Relaxed structures: Ca2LaAg2Ge2

Films of Ca2LaAg2Ge2 with (11-20) faces were cut to different thicknesses. Each has the bulk's composition, and bare surfaces. Indices refer to the conventional cell of the ordered crystal (R-3m). The in-plane lattice was held at the bulk's, and all atoms relaxed.

Ca2LaAg2Ge2 (R-3m), relaxed in PBEsol:
{"group": "R-3m", "cell": {"a": 4.563, "c": 27.622}, "sites": [["Ag", "6c", 0, 0, 0.4064], ["Ca", "6c", 0, 0, 0.1285], ["Ge", "6c", 0, 0, 0.2592], ["La", "3a", 0, 0, 0]]}

The (11-20) surface of Ca2LaAg2Ge2 (R-3m), 4.6 Å film, relaxed in r2SCAN:
14
Lattice="9.6807 0.0021 0 -2.1957 7.6745 0 0 0 15.2813" pbc="T T F"
Ca 4.9 2.478 6.035
Ca 2.585 5.199 6.035
Ag 3.141 0.074 6.614
Ge 1.703 2.304 6.613
Ge 5.782 5.373 6.613
Ag 4.344 7.602 6.614
La -1.098 3.837 7.442
La 0 0 7.84
Ge 6.88 1.536 8.668
Ag 5.442 3.765 8.667
Ag 2.043 3.911 8.667
Ge 0.605 6.141 8.668
Ca 3.682 1.361 9.246
Ca 3.803 6.315 9.246

The (11-20) surface of Ca2LaAg2Ge2 (R-3m), 4.6 Å film, relaxed in PBEsol:
14
Lattice="9.5766 -0.0001 0 -2.1738 7.5979 0 0 0 15.2813" pbc="T T F"
Ca 4.837 2.448 6.035
Ca 2.566 5.15 6.035
Ge 1.674 2.258 6.604
Ge 5.729 5.339 6.604
Ag 3.12 0.064 6.66
Ag 4.283 7.534 6.66
La -1.087 3.799 7.409
La 0 0 7.872
Ag 5.37 3.735 8.621
Ag 2.033 3.863 8.621
Ge 6.816 1.54 8.678
Ge 0.587 6.057 8.678
Ca 3.653 1.351 9.247
Ca 3.75 6.247 9.247

The (11-20) surface of Ca2LaAg2Ge2 (R-3m), 6.8 Å film, relaxed in r2SCAN:
21
Lattice="9.6807 0.0021 0 -2.1957 7.6745 0 0 0 17.5627" pbc="T T F"
Ca 5.006 2.541 5.991
Ca 2.479 5.136 5.991
Ge 1.749 2.25 6.441
Ge 5.736 5.426 6.441
Ag 7.297 0.312 6.497
Ag 0.188 7.364 6.497
La -1.098 3.837 6.755
La 0 0 8.781
Ca 3.521 1.276 8.781
Ge 6.91 1.769 8.781
Ag 1.503 3.478 8.781
Ag 5.983 4.198 8.781
Ge 0.575 5.908 8.781
Ca 3.964 6.401 8.781
La -1.098 3.837 10.808
Ag 7.297 0.312 11.065
Ge 1.749 2.25 11.122
Ge 5.736 5.426 11.122
Ag 0.188 7.364 11.065
Ca 5.006 2.541 11.572
Ca 2.479 5.136 11.572

The (11-20) surface of Ca2LaAg2Ge2 (R-3m), 6.8 Å film, relaxed in PBEsol:
21
Lattice="9.5766 -0.0001 0 -2.1738 7.5979 0 0 0 17.5627" pbc="T T F"
Ca 4.948 2.508 5.999
Ca 2.455 5.09 5.999
Ge 1.71 2.215 6.457
Ge 5.693 5.383 6.457
Ag 7.187 0.297 6.57
Ag 0.216 7.301 6.57
La -1.087 3.799 6.812
La 0 0 8.781
Ca 3.529 1.294 8.781
Ge 6.877 1.777 8.781
Ag 1.514 3.446 8.781
Ag 5.889 4.151 8.781
Ge 0.526 5.821 8.781
Ca 3.874 6.304 8.781
La -1.087 3.799 10.75
Ag 7.187 0.297 10.993
Ag 0.216 7.301 10.993
Ge 1.71 2.215 11.105
Ge 5.693 5.383 11.105
Ca 4.948 2.508 11.563
Ca 2.455 5.09 11.563

The (11-20) surface of Ca2LaAg2Ge2 (R-3m), 9.1 Å film, relaxed in r2SCAN:
28
Lattice="9.6807 0.0021 0 -2.1957 7.6745 0 0 0 19.844" pbc="T T F"
Ca 4.943 2.54 6.104
Ca 2.542 5.137 6.104
Ag 7.191 0.287 6.454
Ge 1.726 2.222 6.471
Ge 5.759 5.454 6.471
Ag 0.294 7.389 6.454
La -1.098 3.837 6.883
La 0 0 8.621
Ge 6.858 1.871 8.641
Ge 0.627 5.806 8.641
Ca 3.469 1.125 8.764
Ca 4.016 6.552 8.764
Ag 1.305 3.239 8.878
Ag 6.18 4.437 8.878
Ag 7.278 0.6 10.966
Ag 0.207 7.077 10.966
Ca 5.114 2.715 11.08
Ca 2.371 4.962 11.08
Ge 1.725 1.969 11.203
La -1.098 3.837 11.223
Ge 5.76 5.708 11.203
La 0 0 12.961
Ge 6.857 1.617 13.373
Ag 1.392 3.552 13.39
Ag 6.094 4.125 13.39
Ge 0.628 6.06 13.373
Ca 3.64 1.3 13.74
Ca 3.845 6.377 13.74

The (11-20) surface of Ca2LaAg2Ge2 (R-3m), 9.1 Å film, relaxed in PBEsol:
28
Lattice="9.5766 -0.0001 0 -2.1738 7.5979 0 0 0 19.844" pbc="T T F"
Ca 4.929 2.543 6.175
Ca 2.474 5.055 6.175
Ag 7.236 0.354 6.527
Ge 1.703 2.16 6.481
Ge 5.7 5.438 6.481
Ag 0.167 7.244 6.527
La -1.087 3.799 6.891
La 0 0 8.724
Ge 6.816 1.883 8.679
Ge 0.587 5.715 8.679
Ca 3.436 1.088 8.776
Ca 3.967 6.509 8.776
Ag 1.292 3.183 8.865
Ag 6.111 4.415 8.865
Ag 7.197 0.616 10.979
Ag 0.205 6.982 10.979
Ca 5.054 2.71 11.068
La -1.087 3.799 11.12
Ca 2.349 4.887 11.068
Ge 1.674 1.916 11.165
Ge 5.729 5.682 11.165
La 0 0 12.953
Ag 1.254 3.445 13.317
Ag 6.149 4.153 13.317
Ge 6.787 1.639 13.363
Ge 0.616 5.959 13.363
Ca 3.56 1.256 13.669
Ca 3.842 6.342 13.669

The (11-20) surface of Ca2LaAg2Ge2 (R-3m), 11.4 Å film, relaxed in r2SCAN:
35
Lattice="9.6807 0.0021 0 -2.1957 7.6745 0 0 0 22.1254" pbc="T T F"
Ca 4.998 2.603 6.143
Ca 2.487 5.073 6.143
Ge 1.796 2.178 6.371
Ge 5.689 5.498 6.371
Ag 7.394 0.374 6.486
Ag 0.091 7.302 6.486
La -1.098 3.837 6.743
Ge 6.872 1.913 8.639
Ge 0.613 5.764 8.639
La 0 0 8.838
Ca 3.465 1.067 8.774
Ag 1.307 3.195 8.759
Ag 6.178 4.482 8.759
Ca 4.02 6.61 8.774
Ag 7.344 0.689 11.063
Ge 1.644 1.916 11.063
Ca 5.172 2.802 11.063
La -1.098 3.837 11.063
Ca 2.313 4.875 11.063
Ge 5.841 5.76 11.063
Ag 0.141 6.987 11.063
La 0 0 13.288
Ca 3.465 1.067 13.352
Ag 1.307 3.195 13.366
Ag 6.178 4.482 13.366
Ca 4.02 6.61 13.352
Ge 6.872 1.913 13.487
Ge 0.613 5.764 13.487
La -1.098 3.837 15.383
Ag 7.394 0.374 15.64
Ag 0.091 7.302 15.64
Ge 1.796 2.178 15.754
Ge 5.689 5.498 15.754
Ca 4.998 2.603 15.982
Ca 2.487 5.073 15.982

The (11-20) surface of Ca2LaAg2Ge2 (R-3m), 11.4 Å film, relaxed in PBEsol:
35
Lattice="9.5766 -0.0001 0 -2.1738 7.5979 0 0 0 22.1254" pbc="T T F"
Ca 4.957 2.578 6.222
Ca 2.446 5.019 6.222
Ge 1.742 2.13 6.412
Ge 5.661 5.468 6.412
Ag 7.331 0.397 6.553
Ag 0.072 7.2 6.553
La -1.087 3.799 6.785
Ge 6.824 1.914 8.687
Ge 0.579 5.684 8.687
La 0 0 8.834
Ca 3.424 1.049 8.812
Ag 1.27 3.142 8.783
Ag 6.133 4.456 8.783
Ca 3.979 6.549 8.812
Ag 7.292 0.699 11.063
Ge 1.553 1.86 11.063
Ca 5.118 2.804 11.063
La -1.087 3.799 11.063
Ca 2.285 4.794 11.063
Ge 5.85 5.738 11.063
Ag 0.111 6.899 11.063
La 0 0 13.291
Ca 3.424 1.049 13.313
Ag 1.27 3.142 13.342
Ag 6.133 4.456 13.342
Ca 3.979 6.549 13.313
Ge 6.824 1.914 13.438
Ge 0.579 5.684 13.438
La -1.087 3.799 15.34
Ag 7.331 0.397 15.573
Ag 0.072 7.2 15.573
Ge 1.742 2.13 15.713
Ge 5.661 5.468 15.713
Ca 4.957 2.578 15.903
Ca 2.446 5.019 15.903
